Relaxed structures: HfZrTiO6

In HfZrTiO6, every Ti atom was replaced by Si, Ge, Sn or Ta. Each began in the structure of HfZrTiO6, and the atoms and the lattice relaxed within its symmetry.

HfZrTiO6 (I4mm), unstable to distortion according to a learned potential, relaxed in PBEsol (VASP):
{"group": "I4mm", "cell": {"a": 3.51, "c": 14.898}, "sites": [["Hf", "2a", 0, 0, 0.3311], ["O", "4b", 0, 0.5, 0.0874], ["O", "4b", 0, 0.5, 0.2469], ["O", "4b", 0, 0.5, 0.4157], ["Ti", "2a", 0, 0, 0.667], ["Zr", "2a", 0, 0, 0.0018]]}

HfZrSiO6 (I4mm), unstable to distortion according to a learned potential, relaxed in PBEsol (VASP):
{"group": "I4mm", "cell": {"a": 3.462, "c": 14.817}, "sites": [["Hf", "2a", 0, 0, 0.3304], ["O", "4b", 0, 0.5, 0.0905], ["O", "4b", 0, 0.5, 0.2439], ["O", "4b", 0, 0.5, 0.4156], ["Si", "2a", 0, 0, 0.6671], ["Zr", "2a", 0, 0, 0.0025]]}

HfZrGeO6 (I4mm), unstable to distortion according to a learned potential, relaxed in PBEsol (VASP):
{"group": "I4mm", "cell": {"a": 3.516, "c": 14.93}, "sites": [["Ge", "2a", 0, 0, 0.6672], ["Hf", "2a", 0, 0, 0.3318], ["O", "4b", 0, 0.5, 0.0874], ["O", "4b", 0, 0.5, 0.2469], ["O", "4b", 0, 0.5, 0.4156], ["Zr", "2a", 0, 0, 0.0013]]}

HfZrSnO6 (I4mm), unstable to distortion according to a learned potential, relaxed in PBEsol (VASP):
{"group": "I4mm", "cell": {"a": 3.58, "c": 15.183}, "sites": [["Hf", "2a", 0, 0, 0.3339], ["O", "4b", 0, 0.5, 0.0831], ["O", "4b", 0, 0.5, 0.2511], ["O", "4b", 0, 0.5, 0.4157], ["Sn", "2a", 0, 0, 0.6671], ["Zr", "2a", 0, 0, 0.9992]]}

HfZrTaO6 (I4mm), unstable to distortion according to a learned potential, relaxed in PBEsol (VASP):
{"group": "I4mm", "cell": {"a": 3.559, "c": 14.936}, "sites": [["Hf", "2a", 0, 0, 0.3325], ["O", "4b", 0, 0.5, 0.0879], ["O", "4b", 0, 0.5, 0.2476], ["O", "4b", 0, 0.5, 0.4153], ["Ta", "2a", 0, 0, 0.6658], ["Zr", "2a", 0, 0, 0.0001]]}

HfZrSiO6 (I4mm), held on the lattice of HfZrTiO6, relaxed in r2SCAN (VASP):
{"group": "I4mm", "cell": {"a": 3.524, "c": 14.956}, "sites": [["Hf", "2a", 0, 0, 0.3304], ["O", "4b", 0, 0.5, 0.0902], ["O", "4b", 0, 0.5, 0.2443], ["O", "4b", 0, 0.5, 0.4154], ["Si", "2a", 0, 0, 0.6673], ["Zr", "2a", 0, 0, 0.0025]]}

HfZrSiO6 (I4mm), held on the lattice of HfZrTiO6, relaxed in PBEsol (VASP):
{"group": "I4mm", "cell": {"a": 3.51, "c": 14.898}, "sites": [["Hf", "2a", 0, 0, 0.3306], ["O", "4b", 0, 0.5, 0.09], ["O", "4b", 0, 0.5, 0.2444], ["O", "4b", 0, 0.5, 0.4156], ["Si", "2a", 0, 0, 0.6672], ["Zr", "2a", 0, 0, 0.0024]]}
